Relaxed structures: NbC

Shear strain was applied to NbC between [110] and [001]. The strain is the decrease of the right angle between them, in hundredths of a radian. Only the atoms relaxed in the strained cells.

NbC (Fm-3m), relaxed in vdW-DF2 (VASP):
{"group": "Fm-3m", "cell": {"a": 4.568}, "sites": [["C", "4b", 0, 0, 0.5], ["Nb", "4a", 0, 0, 0]]}

NbC (Fm-3m), relaxed in WC (GPAW):
{"group": "Fm-3m", "cell": {"a": 4.45}, "sites": [["C", "4b", 0, 0, 0.5], ["Nb", "4a", 0, 0, 0]]}

NbC (Fm-3m), +1.12% shear strain between [110] and [001], relaxed in r2SCAN (our DFT code):
{"group": "C2/m", "cell": {"a": 5.46, "b": 3.169, "c": 3.169, "beta": 124.84}, "sites": [["C", "2d", 0, 0.5, 0.5], ["Nb", "2a", 0, 0, 0]]}

NbC (Fm-3m), +1.12% shear strain between [110] and [001], relaxed in PBEsol (VASP):
{"group": "C2/m", "cell": {"a": 5.419, "b": 3.145, "c": 3.145, "beta": 124.84}, "sites": [["C", "2d", 0, 0.5, 0.5], ["Nb", "2a", 0, 0, 0]]}

NbC (Fm-3m), +1.12% shear strain between [110] and [001], relaxed in vdW-DF2 (VASP):
{"group": "C2/m", "cell": {"a": 5.565, "b": 3.23, "c": 3.23, "beta": 124.84}, "sites": [["C", "2d", 0, 0.5, 0.5], ["Nb", "2a", 0, 0, 0]]}

NbC (Fm-3m), +1.12% shear strain between [110] and [001], relaxed in WC (GPAW):
{"group": "C2/m", "cell": {"a": 5.421, "b": 3.147, "c": 3.147, "beta": 124.84}, "sites": [["C", "2d", 0, 0.5, 0.5], ["Nb", "2a", 0, 0, 0]]}

NbC (Fm-3m), +1.12% shear strain between [110] and [001], relaxed in MS2 (VASP):
{"group": "C2/m", "cell": {"a": 5.441, "b": 3.158, "c": 3.158, "beta": 124.84}, "sites": [["C", "2d", 0, 0.5, 0.5], ["Nb", "2a", 0, 0, 0]]}

NbC (Fm-3m), +1.12% shear strain between [110] and [001], relaxed in HISS (our DFT code):
{"group": "C2/m", "cell": {"a": 5.409, "b": 3.14, "c": 3.14, "beta": 124.84}, "sites": [["C", "2d", 0, 0.5, 0.5], ["Nb", "2a", 0, 0, 0]]}

NbC (Fm-3m), +1.12% shear strain between [110] and [001], relaxed in HSE06 (our DFT code):
{"group": "C2/m", "cell": {"a": 5.425, "b": 3.148, "c": 3.149, "beta": 124.84}, "sites": [["C", "2d", 0, 0.5, 0.5], ["Nb", "2a", 0, 0, 0]]}

NbC (Fm-3m), +2.25% shear strain between [110] and [001], relaxed in r2SCAN (our DFT code):
{"group": "C2/m", "cell": {"a": 5.431, "b": 3.169, "c": 3.169, "beta": 124.4}, "sites": [["C", "2d", 0, 0.5, 0.5], ["Nb", "2a", 0, 0, 0]]}

NbC (Fm-3m), +2.25% shear strain between [110] and [001], relaxed in PBEsol (VASP):
{"group": "C2/m", "cell": {"a": 5.39, "b": 3.145, "c": 3.145, "beta": 124.4}, "sites": [["C", "2d", 0, 0.5, 0.5], ["Nb", "2a", 0, 0, 0]]}

NbC (Fm-3m), +2.25% shear strain between [110] and [001], relaxed in vdW-DF2 (VASP):
{"group": "C2/m", "cell": {"a": 5.535, "b": 3.23, "c": 3.23, "beta": 124.4}, "sites": [["C", "2d", 0, 0.5, 0.5], ["Nb", "2a", 0, 0, 0]]}

NbC (Fm-3m), +2.25% shear strain between [110] and [001], relaxed in WC (GPAW):
{"group": "C2/m", "cell": {"a": 5.392, "b": 3.147, "c": 3.147, "beta": 124.4}, "sites": [["C", "2d", 0, 0.5, 0.5], ["Nb", "2a", 0, 0, 0]]}

NbC (Fm-3m), +2.25% shear strain between [110] and [001], relaxed in MS2 (VASP):
{"group": "C2/m", "cell": {"a": 5.412, "b": 3.158, "c": 3.158, "beta": 124.4}, "sites": [["C", "2d", 0, 0.5, 0.5], ["Nb", "2a", 0, 0, 0]]}

NbC (Fm-3m), +2.25% shear strain between [110] and [001], relaxed in HISS (our DFT code):
{"group": "C2/m", "cell": {"a": 5.38, "b": 3.14, "c": 3.14, "beta": 124.4}, "sites": [["C", "2d", 0, 0.5, 0.5], ["Nb", "2a", 0, 0, 0]]}

NbC (Fm-3m), +2.25% shear strain between [110] and [001], relaxed in HSE06 (our DFT code):
{"group": "C2/m", "cell": {"a": 5.396, "b": 3.148, "c": 3.149, "beta": 124.4}, "sites": [["C", "2d", 0, 0.5, 0.5], ["Nb", "2a", 0, 0, 0]]}

NbC (Fm-3m), +3.38% shear strain between [110] and [001], relaxed in r2SCAN (our DFT code):
{"group": "C2/m", "cell": {"a": 5.402, "b": 3.169, "c": 3.17, "beta": 123.97}, "sites": [["C", "2d", 0, 0.5, 0.5], ["Nb", "2a", 0, 0, 0]]}

NbC (Fm-3m), +3.38% shear strain between [110] and [001], relaxed in PBEsol (VASP):
{"group": "C2/m", "cell": {"a": 5.361, "b": 3.145, "c": 3.146, "beta": 123.97}, "sites": [["C", "2d", 0, 0.5, 0.5], ["Nb", "2a", 0, 0, 0]]}

NbC (Fm-3m), +3.38% shear strain between [110] and [001], relaxed in vdW-DF2 (VASP):
{"group": "C2/m", "cell": {"a": 5.506, "b": 3.23, "c": 3.231, "beta": 123.97}, "sites": [["C", "2d", 0, 0.5, 0.5], ["Nb", "2a", 0, 0, 0]]}

NbC (Fm-3m), +3.38% shear strain between [110] and [001], relaxed in WC (GPAW):
{"group": "C2/m", "cell": {"a": 5.363, "b": 3.147, "c": 3.147, "beta": 123.97}, "sites": [["C", "2d", 0, 0.5, 0.5], ["Nb", "2a", 0, 0, 0]]}

NbC (Fm-3m), +3.38% shear strain between [110] and [001], relaxed in MS2 (VASP):
{"group": "C2/m", "cell": {"a": 5.382, "b": 3.158, "c": 3.158, "beta": 123.97}, "sites": [["C", "2d", 0, 0.5, 0.5], ["Nb", "2a", 0, 0, 0]]}

NbC (Fm-3m), +3.38% shear strain between [110] and [001], relaxed in HISS (our DFT code):
{"group": "C2/m", "cell": {"a": 5.351, "b": 3.14, "c": 3.14, "beta": 123.97}, "sites": [["C", "2d", 0, 0.5, 0.5], ["Nb", "2a", 0, 0, 0]]}

NbC (Fm-3m), +3.38% shear strain between [110] and [001], relaxed in HSE06 (our DFT code):
{"group": "C2/m", "cell": {"a": 5.367, "b": 3.148, "c": 3.149, "beta": 123.97}, "sites": [["C", "2d", 0, 0.5, 0.5], ["Nb", "2a", 0, 0, 0]]}
